Relaxed structures: Y2ZrRh3

Films of Y2ZrRh3 with (10-10) faces were cut to different thicknesses. Each has the bulk's composition, and bare surfaces. Indices refer to the conventional cell of the ordered crystal (P-3m1). On the cubic axes of the simpler crystal in which Y and Zr aren't told apart, (10-10) is of the type {211}. The in-plane lattice was held at the bulk's, and all atoms relaxed.

The (10-10) surface of Y2ZrRh3 (P-3m1), 4.1 Å film, relaxed in r2SCAN:
6
Lattice="4.7444 0 0 0 5.9044 0 0 0 15.7171" pbc="T T F"
Y 0 2.126 6.364
Rh 0 4.864 6.954
Zr 2.372 0 7.859
Rh 2.372 2.952 7.859
Rh 0 1.041 8.763
Y 0 3.778 9.353

The (10-10) surface of Y2ZrRh3 (P-3m1), 4.1 Å film, relaxed in PBEsol:
6
Lattice="4.703 0 0 0 5.8425 0 0 0 15.7171" pbc="T T F"
Y 0 2.1 6.367
Rh 0 4.806 6.961
Zr 2.351 0 7.859
Rh 2.351 2.921 7.859
Rh 0 1.036 8.756
Y 0 3.742 9.35

The (10-10) surface of Y2ZrRh3 (P-3m1), 8.2 Å film, relaxed in r2SCAN:
12
Lattice="4.7444 0 0 0 5.9044 0 0 0 19.7927" pbc="T T F"
Y 0 1.985 6.415
Rh 0 5.11 6.83
Rh 2.372 2.74 7.807
Zr 2.372 5.849 7.849
Y 0 3.898 9.224
Rh 0 0.889 9.25
Rh 2.372 5.016 10.543
Y 2.372 2.006 10.569
Zr 0 0.055 11.944
Rh 0 3.165 11.985
Rh 2.372 0.795 12.962
Y 2.372 3.92 13.378

The (10-10) surface of Y2ZrRh3 (P-3m1), 8.2 Å film, relaxed in PBEsol:
12
Lattice="4.703 0 0 0 5.8425 0 0 0 19.7927" pbc="T T F"
Y 0 1.964 6.437
Rh 0 5.036 6.86
Rh 2.351 2.725 7.818
Zr 2.351 5.779 7.867
Rh 0 0.877 9.249
Y 0 3.849 9.237
Rh 2.351 4.965 10.543
Y 2.351 1.994 10.556
Zr 0 0.063 11.925
Rh 0 3.118 11.975
Rh 2.351 0.807 12.933
Y 2.351 3.879 13.355

The (10-10) surface of Y2ZrRh3 (P-3m1), 12.2 Å film, relaxed in r2SCAN:
18
Lattice="4.7444 0 0 0 5.9044 0 0 0 23.8683" pbc="T T F"
Y 0 2.051 6.396
Rh 0 5.182 6.834
Rh 2.372 2.804 7.819
Zr 2.372 5.898 7.826
Rh 0 0.938 9.239
Y 0 3.924 9.199
Y 2.372 1.984 10.555
Rh 2.372 5.065 10.563
Zr 0 0 11.934
Rh 0 2.952 11.934
Rh 2.372 0.839 13.305
Y 2.372 3.92 13.313
Rh 0 4.966 14.629
Y 0 1.981 14.67
Zr 2.372 0.006 16.043
Rh 2.372 3.101 16.05
Rh 0 0.722 17.034
Y 0 3.854 17.472

The (10-10) surface of Y2ZrRh3 (P-3m1), 12.2 Å film, relaxed in PBEsol:
18
Lattice="4.703 0 0 0 5.8425 0 0 0 23.8683" pbc="T T F"
Y 0 2.026 6.439
Rh 0 5.105 6.874
Rh 2.351 2.781 7.851
Zr 2.351 5.825 7.859
Y 0 3.874 9.226
Rh 0 0.925 9.253
Y 2.351 1.967 10.565
Rh 2.351 5.013 10.574
Zr 0 0 11.934
Rh 0 2.921 11.934
Rh 2.351 0.829 13.294
Y 2.351 3.875 13.303
Y 0 1.968 14.643
Rh 0 4.917 14.615
Zr 2.351 0.017 16.009
Rh 2.351 3.061 16.017
Rh 0 0.737 16.994
Y 0 3.816 17.43

The (10-10) surface of Y2ZrRh3 (P-3m1), 16.3 Å film, relaxed in r2SCAN:
24
Lattice="4.7444 0 0 0 5.9044 0 0 0 27.9439" pbc="T T F"
Y 0 2.025 6.377
Rh 0 5.148 6.809
Rh 2.372 2.771 7.8
Zr 2.372 5.873 7.804
Rh 0 0.908 9.226
Y 0 3.906 9.179
Y 2.372 1.979 10.533
Rh 2.372 5.064 10.554
Zr 0 0.009 11.907
Rh 0 2.958 11.934
Rh 2.372 0.853 13.29
Y 2.372 3.929 13.284
Y 0 1.976 14.66
Rh 0 5.051 14.654
Rh 2.372 2.946 16.01
Zr 2.372 5.895 16.036
Rh 0 0.84 17.39
Y 0 3.925 17.411
Rh 2.372 4.996 18.718
Y 2.372 1.999 18.765
Zr 0 0.031 20.139
Rh 0 3.133 20.144
Rh 2.372 0.757 21.135
Y 2.372 3.879 21.566

The (10-10) surface of Y2ZrRh3 (P-3m1), 16.3 Å film, relaxed in PBEsol:
24
Lattice="4.703 0 0 0 5.8425 0 0 0 27.9439" pbc="T T F"
Y 0 2.002 6.437
Rh 0 5.074 6.87
Rh 2.351 2.754 7.848
Zr 2.351 5.804 7.857
Y 0 3.858 9.225
Rh 0 0.899 9.258
Y 2.351 1.963 10.559
Rh 2.351 5.013 10.581
Zr 0 0.01 11.927
Rh 0 2.925 11.954
Rh 2.351 0.842 13.294
Y 2.351 3.882 13.289
Rh 0 5 14.649
Y 0 1.96 14.655
Rh 2.351 2.918 15.99
Zr 2.351 5.833 16.017
Rh 0 0.829 17.363
Y 0 3.879 17.384
Y 2.351 1.985 18.719
Rh 2.351 4.944 18.686
Zr 0 0.039 20.087
Rh 0 3.089 20.096
Rh 2.351 0.769 21.074
Y 2.351 3.84 21.507
